Ba3Ni4Ge16 (I4/mmm)

The starting structure is that of Ba3Ir4Ge16 (I4/mmm), with Ir replaced by Ni.

VASP relaxed the atoms and the lattice in PBE, with PBE PAW potentials (Ni_pv, Ge_d, Ba_sv_GW), a 520 eV cutoff, Gaussian smearing of 0.1 eV and 4×4×4 k-points along the computed cell's own vectors. The spins are collinear and spin–orbit coupling is left out, so no moment has an orbital part. An atom's moment is the part within a sphere round it, so the atoms' moments needn't add up to the cell's.

Computing times, on virtual CPUs of a shared Intel Xeon server
Method | k-points | Work | Runs | Total CPU time
PBE (VASP) | 4×4×4 | 1 cell of 23 atoms, relaxed | 5 | 9.9 h
A total includes any relaxation, mostly from another method's geometry, and further runs for band edges, spin states, other properties or references, whose cells and meshes can differ.

The PBE formation energy is against the pure elements, each relaxed by the same method, and has no fitted corrections. In a test on known compounds, such values lay typically 0.05 eV per atom from measured enthalpies, and over 0.18 in one case of ten. It doesn't show whether the crystal is stable against other compounds.

Property | Method and value
Net spin moment of the 23-atom cell | PBE gives 0.00 μB
Formation energy | PBE gives −0.296 eV/atom
Volume | PBE gives 20.31 Å³ per atom

In PBE the state given has no atom with a moment of 0.1 μB or more, and no gap or one of under 0.1 eV. Its spins started with sizes of 1.5 μB on Ni. The crystal was first relaxed from a start with parallel spins, and two other patterns of signs were then tried at that geometry. Both ended with much the same moments as the first. An order that wasn't tried may lie lower. The relaxation kept the symmetry of the atoms and their starting spins. Any distortions of under 0.02 Å were then averaged out.

The crystal is tetragonal (I4/mmm). Its 23-atom cell in POSCAR format:
Ba3Ni4Ge16
1.0
-6.3692 0 0
0 6.3692 0
3.1846 -3.1846 -11.5169
Ni Ge Ba
4 16 3
Direct
0.588 0.088 0.1759
0.088 0.588 0.1759
0.412 0.912 0.8241
0.912 0.412 0.8241
0.8838 0.3725 0.2563
0.3725 0.8838 0.2563
0.3725 0.3725 0.2563
0.8838 0.8838 0.2563
0.1162 0.6275 0.7437
0.6275 0.1162 0.7437
0.6275 0.6275 0.7437
0.1162 0.1162 0.7437
0.5 0.2112 0
0.5 0.7888 0
0.2112 0.5 0
0.7888 0.5 0
0.1974 0.1974 0.3947
0.8026 0.8026 0.6053
0.3081 0.3081 0.6162
0.6919 0.6919 0.3838
0.75 0.25 0.5
0.25 0.75 0.5
0 0 0

Spin moments in μB, in the same order of atoms:
PBE: 0.00 0.00 0.00 0.00 0.00 0.00 0.00 0.00 0.00 0.00 0.00 0.00 0.00 0.00 0.00 0.00 0.00 0.00 0.00 0.00 0.00 0.00 0.00